Computed properties of K4Na2PBi (P-6m2)

K4Na2PBi was modelled from K4Na2AsBi (P-6m2) by replacing As by P.

Method
PBEsol: plane-wave DFT (GPAW), gave the structure
HSE06: hybrid DFT (VASP), relaxed for itself
PET-MAD-S 1.6: machine-learned potential, relaxed for itself

Computing times, on virtual CPUs of a shared Intel Xeon server
Method | k-points | One run
PBEsol (GPAW) | 6×6×3 | 1.7 min on 2 CPUs
r2SCAN (GPAW) | 6×6×3 | 2.9 min on 4 CPUs
mTASK (VASP) | 6×6×3 | not given
HSE06 (VASP) | 3×3×2 | not given
sX-LDA (VASP) | 3×3×2 | not given
PET-MAD-S 1.6 | n/a | under 1 s on 1 CPU
One run is the wall time to compute the 8-atom cell from scratch, at fixed geometry with those k-points, plus any analysis of its bands, orbitals and charges, which differs between methods. Semilocal runs correct the energies, forces and stresses of HSE06 (VASP) and sX-LDA (VASP) for a coarse k-mesh, and a single run's time leaves them out.

Spin-orbit coupling is left out of the properties listed below, though the crystal holds Bi. The formation energy's elemental references include orthorhombic P. The HSE06 k-mesh is coarse, which can put its gap about 0.1 eV off.

Structure
data_K4Na2PBi
_symmetry_space_group_name_H-M 'P-6m2'
_symmetry_Int_Tables_number 187
_cell_length_a 5.447
_cell_length_b 5.447
_cell_length_c 10.624
_cell_angle_alpha 90
_cell_angle_beta 90
_cell_angle_gamma 120
loop_
_atom_site_label
_atom_site_fract_x
_atom_site_fract_y
_atom_site_fract_z
Na1 0.3333 0.6667 0
Na2 0.3333 0.6667 0.5
K1 0.6667 0.3333 0.3449
K2 0 0 0.1774
P1 0 0 0.5
Bi1 0.6667 0.3333 0

Properties
Property | Method and value
Band gap (eV) | PBEsol gives 0.05, HSE06 gives 0.47
Formation energy (eV/atom) | PBEsol gives −0.328, HSE06 gives −0.362, PET-MAD-S 1.6 gives −0.462
Volume per atom (Å³) | PBEsol gives 34.13, HSE06 gives 35.07, PET-MAD-S 1.6 gives 34.91
Bulk modulus (GPa) | PBEsol gives 16, PET-MAD-S 1.6 gives 15
Harmonic-mean electron mass (m_e) | HSE06 gives 0.112

The PBEsol gap is so narrow that the bands may be crossed or inverted. mTASK in the program VASP disagrees on the band gap, giving 2.54 eV.

Stability
At 0 K, PBEsol finds no imaginary vibration at the zone centre.